Relaxed structures: Mg3Zn5S8

In Mg3Zn5S8, a fraction x of the Zn atoms was replaced by Cd. Every composition used one cell of 16 atoms with 5 of these sites, and the atoms and the lattice relaxed.

Mg3Zn5S8 (Pm), relaxed in LDA (VASP):
{"group": "Pm", "cell": {"a": 6.632, "b": 3.821, "c": 12.528, "beta": 90.01}, "sites": [["Mg", "1a", 0.0002, 0, 0.5009], ["Mg", "1a", 0.9998, 0, 0.9995], ["Mg", "1b", 0.5005, 0.5, 0.0002], ["S", "1a", 0.0005, 0, 0.3085], ["S", "1a", 0.0011, 0, 0.805], ["S", "1a", 0.3439, 0, 0.5619], ["S", "1a", 0.6668, 0, 0.0705], ["S", "1b", 0.1674, 0.5, 0.0688], ["S", "1b", 0.4991, 0.5, 0.8067], ["S", "1b", 0.4994, 0.5, 0.3147], ["S", "1b", 0.8219, 0.5, 0.5646], ["Zn", "1a", 0.3354, 0, 0.7459], ["Zn", "1a", 0.6657, 0, 0.2541], ["Zn", "1b", 0.168, 0.5, 0.252], ["Zn", "1b", 0.4994, 0.5, 0.4992], ["Zn", "1b", 0.831, 0.5, 0.7475]]}

Mg3Zn4CdS8 (Pm), relaxed in LDA (VASP):
{"group": "Pm", "cell": {"a": 6.724, "b": 3.861, "c": 12.623, "beta": 90.16}, "sites": [["Cd", "1b", 0.17, 0.5, 0.7507], ["Mg", "1a", 0.9932, 0, 0.0061], ["Mg", "1a", 0, 0, 0.4914], ["Mg", "1b", 0.5037, 0.5, 0.0013], ["S", "1a", 0.0009, 0, 0.1987], ["S", "1a", 0.3457, 0, 0.4377], ["S", "1a", 0.6658, 0, 0.9289], ["S", "1a", 0.9826, 0, 0.6812], ["S", "1b", 0.1657, 0.5, 0.9464], ["S", "1b", 0.5003, 0.5, 0.194], ["S", "1b", 0.5155, 0.5, 0.6814], ["S", "1b", 0.8208, 0.5, 0.4329], ["Zn", "1a", 0.3372, 0, 0.2539], ["Zn", "1a", 0.6659, 0, 0.7453], ["Zn", "1b", 0.5024, 0.5, 0.498], ["Zn", "1b", 0.8303, 0.5, 0.2521]]}
